Relaxed structures: BaVSe3

In BaVSe3, the spins of the V atoms were started parallel, alternating in sign from one plane of V to the next, or absent. The atoms, the lattice and the sizes of the moments relaxed in each state.

BaVSe3 (P63/mmc), spins ferromagnetic, unstable to distortion according to a learned potential, relaxed in PBE (Quantum ESPRESSO):
{"group": "P6_3/mmc", "cell": {"a": 7.012, "c": 5.98}, "sites": [["Ba", "2d", "1/3", "2/3", 0.75], ["Se", "6h", 0.1667, 0.3334, 0.25], ["V", "2a", 0, 0, 0]]}

BaVSe3 (P63/mmc), spins alternating (0001) planes, relaxed in PBE (Quantum ESPRESSO):
{"group": "P6_3/mmc", "cell": {"a": 7.065, "c": 5.841}, "sites": [["Ba", "2c", "1/3", "2/3", 0.25], ["Se", "6h", 0.1679, 0.3358, 0.75], ["V", "2a", 0, 0, 0]]}

BaVSe3 (P63/mmc), no spin, relaxed in PBE (Quantum ESPRESSO):
{"group": "P6_3/mmc", "cell": {"a": 7.079, "c": 5.778}, "sites": [["Ba", "2d", "1/3", "2/3", 0.75], ["Se", "6h", 0.1682, 0.3364, 0.25], ["V", "2a", 0, 0, 0]]}
